Relaxed structures: AlP

Films of AlP with (10-10) faces were cut to different thicknesses. Each has the bulk's composition, and bare surfaces. The in-plane lattice was held at the bulk's, and all atoms relaxed.

The (10-10) surface of AlP (P63mc), 6.7 Å film, relaxed in PBE:
8
Lattice="3.8878 0 0 0 6.382 0 0 0 17.4922" pbc="T T F"
P 1.944 3.976 6.297
Al 1.944 6.119 7.053
Al 0 3.355 7.5
P 0 0.909 7.647
P 0 4.1 9.845
Al 0 0.164 9.992
Al 1.944 2.928 10.439
P 1.944 0.785 11.195

The (10-10) surface of AlP (P63mc), 10.1 Å film, relaxed in PBE:
12
Lattice="3.8878 0 0 0 6.382 0 0 0 20.8614" pbc="T T F"
P 1.944 3.933 6.301
Al 1.944 6.073 7.039
Al 0 3.332 7.522
P 0 0.882 7.627
P 0 4.055 9.831
Al 0 0.074 9.914
Al 1.944 3.265 10.948
P 1.944 0.864 11.03
P 1.944 4.073 13.234
Al 1.944 0.141 13.339
Al 0 2.882 13.822
P 0 0.742 14.561

The (10-10) surface of AlP (P63mc), 16.8 Å film, relaxed in PBE:
20
Lattice="3.8878 0 0 0 6.382 0 0 0 27.5998" pbc="T T F"
P 1.944 3.901 6.305
Al 1.944 6.042 7.036
Al 0 3.307 7.532
P 0 0.854 7.624
P 0 4.019 9.842
Al 0 0.03 9.902
P 1.944 0.849 11.004
Al 1.944 3.25 10.978
Al 1.944 0.041 13.249
P 1.944 4.032 13.232
P 0 0.841 14.368
Al 0 3.232 14.351
Al 0 0.059 16.622
P 0 4.04 16.596
Al 1.944 3.221 17.698
P 1.944 0.828 17.758
P 1.944 4.045 19.976
Al 1.944 0.116 20.067
Al 0 2.851 20.564
P 0 0.71 21.294
